Relaxed structures: ZrNbC2

Films of ZrNbC2 with (11-20) faces were cut to different thicknesses. Each has the bulk's composition, and bare surfaces. Indices refer to the conventional cell of the ordered crystal (R-3m). On the cubic axes of the simpler crystal in which Nb and Zr aren't told apart, (11-20) is of the type {110}. The in-plane lattice was held at the bulk's, and all atoms relaxed.

The (11-20) surface of ZrNbC2 (R-3m), 4.9 Å film, relaxed in PBE (GPAW):
12
Lattice="5.6253 0 0 -1.8608 5.2858 0 0 0 16.2354" pbc="T T F"
C 0.81 1.351 6.523
C 2.954 3.935 6.523
Zr 2.813 0 6.577
Nb -0.93 2.643 6.713
Nb 0 0 8.118
C 3.767 1.288 8.118
Zr 1.882 2.643 8.118
C -0.003 3.998 8.118
Nb -0.93 2.643 9.523
Zr 2.813 0 9.658
C 0.81 1.351 9.712
C 2.954 3.935 9.712

The (11-20) surface of ZrNbC2 (R-3m), 6.5 Å film, relaxed in PBE (GPAW):
16
Lattice="5.6253 0 0 -1.8608 5.2858 0 0 0 17.8531" pbc="T T F"
Zr 2.813 0 6.553
C 0.819 1.351 6.557
C 2.946 3.935 6.557
Nb -0.93 2.643 6.774
Nb 0 0 7.945
C 3.786 1.316 8.044
C -0.022 3.97 8.044
Zr 1.882 2.643 8.073
Zr 2.813 0 9.78
C 0.909 1.327 9.809
C 2.856 3.959 9.809
Nb -0.93 2.643 9.908
Nb 0 0 11.08
C 3.876 1.292 11.296
Zr 1.882 2.643 11.3
C -0.112 3.994 11.296

The (11-20) surface of ZrNbC2 (R-3m), 8.1 Å film, relaxed in PBE (GPAW):
20
Lattice="5.6253 0 0 -1.8608 5.2858 0 0 0 19.4707" pbc="T T F"
Zr 2.813 0 6.576
C 0.809 1.348 6.55
C 2.955 3.938 6.55
Nb -0.93 2.643 6.752
Nb 0 0 8.039
C 3.786 1.318 8.066
Zr 1.882 2.643 8.087
C -0.021 3.967 8.066
Zr 2.813 0 9.735
C 0.888 1.308 9.735
Nb -0.93 2.643 9.735
C 2.876 3.977 9.735
Nb 0 0 11.432
C 3.786 1.318 11.404
Zr 1.882 2.643 11.384
C -0.021 3.967 11.404
Nb -0.93 2.643 12.719
Zr 2.813 0 12.895
C 0.809 1.348 12.92
C 2.955 3.938 12.92

The (11-20) surface of ZrNbC2 (R-3m), 9.7 Å film, relaxed in PBE (GPAW):
24
Lattice="5.6253 0 0 -1.8608 5.2858 0 0 0 21.0884" pbc="T T F"
Zr 2.813 0 6.548
C 0.807 1.352 6.553
C 2.957 3.934 6.553
Nb -0.93 2.643 6.744
Nb 0 0 8.021
C 3.786 1.319 8.058
Zr 1.882 2.643 8.092
C -0.022 3.967 8.058
Zr 2.813 0 9.733
C 0.885 1.304 9.747
C 2.879 3.982 9.747
Nb -0.93 2.643 9.805
Nb 0 0 11.283
C 3.81 1.339 11.341
C -0.045 3.947 11.341
Zr 1.882 2.643 11.356
Zr 2.813 0 12.997
C 0.909 1.324 13.031
C 2.856 3.962 13.031
Nb -0.93 2.643 13.067
Nb 0 0 14.344
C 3.887 1.291 14.536
Zr 1.882 2.643 14.54
C -0.123 3.995 14.536
